Relaxed structures: SbTeSe3

Hydrostatic pressure was applied to SbTeSe3. The atoms and the lattice relaxed at each pressure.

SbTeSe3 (P21/m), unstable to distortion according to a learned potential, relaxed in PBEsol (VASP):
{"group": "P2_1/m", "cell": {"a": 6.404, "b": 4.257, "c": 10.815, "beta": 99.99}, "sites": [["Sb", "2e", 0.2508, 0.75, 0.0043], ["Se", "2e", 0.0629, 0.25, 0.8551], ["Se", "2e", 0.2613, 0.25, 0.5236], ["Se", "2e", 0.4382, 0.25, 0.173], ["Te", "2e", 0.3726, 0.75, 0.3511]]}

SbTeSe3 (P21/m), at 1.5 GPa, relaxed in r2SCAN (VASP) (doubtful: the cell's symmetry or starting geometry may have kept it from a lower structure):
{"group": "P2_1/m", "cell": {"a": 6.278, "b": 4.236, "c": 11.005, "beta": 97.43}, "sites": [["Sb", "2e", 0.2543, 0.75, 0.0098], ["Se", "2e", 0.0808, 0.25, 0.8619], ["Se", "2e", 0.2637, 0.25, 0.5398], ["Se", "2e", 0.4286, 0.25, 0.1742], ["Te", "2e", 0.3677, 0.75, 0.3562]]}

SbTeSe3 (P21/m), at 1.5 GPa, relaxed in PBEsol (VASP) (doubtful: the cell's symmetry or starting geometry may have kept it from a lower structure):
{"group": "P2_1/m", "cell": {"a": 6.094, "b": 4.251, "c": 10.625, "beta": 98.46}, "sites": [["Sb", "2e", 0.2573, 0.75, 0.008], ["Se", "2e", 0.0815, 0.25, 0.8542], ["Se", "2e", 0.2529, 0.25, 0.534], ["Se", "2e", 0.4293, 0.25, 0.1808], ["Te", "2e", 0.3532, 0.75, 0.3551]]}

SbTeSe3 (P21/m), at 3 GPa, relaxed in r2SCAN (VASP) (doubtful: the cell's symmetry or starting geometry may have kept it from a lower structure):
{"group": "P2_1/m", "cell": {"a": 6.093, "b": 4.218, "c": 10.865, "beta": 97.06}, "sites": [["Sb", "2e", 0.2582, 0.75, 0.0114], ["Se", "2e", 0.0881, 0.25, 0.8607], ["Se", "2e", 0.2592, 0.25, 0.5437], ["Se", "2e", 0.426, 0.25, 0.1791], ["Te", "2e", 0.3559, 0.75, 0.3578]]}

SbTeSe3 (P21/m), at 3 GPa, relaxed in PBEsol (VASP) (doubtful: the cell's symmetry or starting geometry may have kept it from a lower structure):
{"group": "P2_1/m", "cell": {"a": 5.883, "b": 4.217, "c": 10.549, "beta": 97.57}, "sites": [["Sb", "2e", 0.2644, 0.75, 0.0127], ["Se", "2e", 0.0939, 0.25, 0.8555], ["Se", "2e", 0.2488, 0.25, 0.5415], ["Se", "2e", 0.4252, 0.25, 0.1885], ["Te", "2e", 0.334, 0.75, 0.3592]]}

SbTeSe3 (P21/m), at 4.5 GPa, relaxed in r2SCAN (VASP):
{"group": "P2_1/m", "cell": {"a": 6.251, "b": 3.821, "c": 10.763, "beta": 91.83}, "sites": [["Sb", "2e", 0.2655, 0.75, 0.0326], ["Se", "2e", 0.1078, 0.25, 0.8661], ["Se", "2e", 0.243, 0.25, 0.5717], ["Se", "2e", 0.3985, 0.25, 0.2157], ["Te", "2e", 0.2646, 0.75, 0.3983]]}

SbTeSe3 (P21/m), at 4.5 GPa, relaxed in PBEsol (VASP):
{"group": "P2_1/m", "cell": {"a": 6.064, "b": 3.809, "c": 10.554, "beta": 93.08}, "sites": [["Sb", "2e", 0.2736, 0.75, 0.0287], ["Se", "2e", 0.1068, 0.25, 0.8611], ["Se", "2e", 0.2424, 0.25, 0.5764], ["Se", "2e", 0.4109, 0.25, 0.2182], ["Te", "2e", 0.2623, 0.75, 0.3968]]}

SbTeSe3 (P21/m), at 6 GPa, relaxed in r2SCAN (VASP):
{"group": "P2_1/m", "cell": {"a": 6.182, "b": 3.795, "c": 10.674, "beta": 92.42}, "sites": [["Sb", "2e", 0.2688, 0.75, 0.0323], ["Se", "2e", 0.1062, 0.25, 0.8648], ["Se", "2e", 0.2427, 0.25, 0.5734], ["Se", "2e", 0.4036, 0.25, 0.217], ["Te", "2e", 0.2629, 0.75, 0.3984]]}

SbTeSe3 (P21/m), at 6 GPa, relaxed in PBEsol (VASP):
{"group": "P2_1/m", "cell": {"a": 6.003, "b": 3.782, "c": 10.483, "beta": 93.75}, "sites": [["Sb", "2e", 0.2765, 0.75, 0.0294], ["Se", "2e", 0.1058, 0.25, 0.8601], ["Se", "2e", 0.2431, 0.25, 0.5782], ["Se", "2e", 0.4163, 0.25, 0.2198], ["Te", "2e", 0.2593, 0.75, 0.3965]]}
